Relaxed structures: AuAg2S2

Films of AuAg2S2 with (101) faces were cut to different thicknesses. Each has the bulk's composition, and bare surfaces. Indices refer to the conventional cell of the ordered crystal (I4/mmm). The in-plane lattice was held at the bulk's, and all atoms relaxed.

The (101) surface of AuAg2S2 (I4/mmm), 3.6 Å film, relaxed in r2SCAN:
5
Lattice="3.6402 0 0 -1.8201 8.0404 0 0 0 15.5076" pbc="T T F"
S 0 2.72 6.483
Ag 1.82 3.945 7.387
Au 0 0.832 7.754
Ag 0 5.759 8.12
S 1.82 6.984 9.025

The (101) surface of AuAg2S2 (I4/mmm), 3.6 Å film, relaxed in PBEsol:
5
Lattice="3.5858 0 0 -1.7929 7.905 0 0 0 15.5076" pbc="T T F"
S 0 2.667 6.449
Ag 1.793 3.878 7.358
Au 0 0.818 7.754
Ag 0 5.663 8.15
S 1.793 6.873 9.059

The (101) surface of AuAg2S2 (I4/mmm), 7.2 Å film, relaxed in r2SCAN:
10
Lattice="3.6402 0 0 -1.8201 8.0404 0 0 0 19.0969" pbc="T T F"
S 0 3.17 6.774
Au 0 1.06 7.679
Ag 0 5.438 7.782
Ag 1.82 3.285 8.612
S 1.82 7.013 8.592
S 0 3.523 10.505
Ag 0 7.25 10.485
Ag 1.82 5.097 11.315
Au 0 1.435 11.417
S 1.82 7.366 12.323

The (101) surface of AuAg2S2 (I4/mmm), 7.2 Å film, relaxed in PBEsol:
10
Lattice="3.5858 0 0 -1.7929 7.905 0 0 0 19.0969" pbc="T T F"
S 0 3.191 6.761
Au 0 1.106 7.707
Ag 0 5.38 7.843
Ag 1.793 3.257 8.605
S 1.793 6.935 8.617
S 0 3.423 10.48
Ag 0 7.101 10.492
Ag 1.793 4.978 11.254
Au 0 1.347 11.39
S 1.793 7.167 12.336

The (101) surface of AuAg2S2 (I4/mmm), 10.8 Å film, relaxed in r2SCAN:
15
Lattice="3.6402 0 0 -1.8201 8.0404 0 0 0 22.6862" pbc="T T F"
S 0 3.175 6.799
Au 0 1.09 7.768
Ag 0 5.451 7.778
Ag 1.82 3.333 8.63
S 1.82 7.007 8.609
Ag 0 7.201 10.404
S 0 3.816 10.488
Au 0 1.663 11.343
S 1.82 7.551 12.198
Ag 1.82 4.166 12.282
S 0 4.361 14.077
Ag 0 8.034 14.056
Au 0 2.237 14.919
Ag 1.82 5.916 14.908
S 0 0.152 15.887

The (101) surface of AuAg2S2 (I4/mmm), 10.8 Å film, relaxed in PBEsol:
15
Lattice="3.5858 0 0 -1.7929 7.905 0 0 0 22.6862" pbc="T T F"
S 0 3.209 6.804
Au 0 1.152 7.812
Ag 0 5.411 7.864
Ag 1.793 3.32 8.636
S 1.793 6.95 8.659
Ag 0 7.112 10.43
S 0 3.779 10.479
Au 0 1.635 11.343
S 1.793 7.397 12.208
Ag 1.793 4.064 12.256
S 0 4.226 14.027
Ag 0 7.856 14.05
Ag 1.793 5.765 14.822
Au 0 2.119 14.874
S 0 0.061 15.882
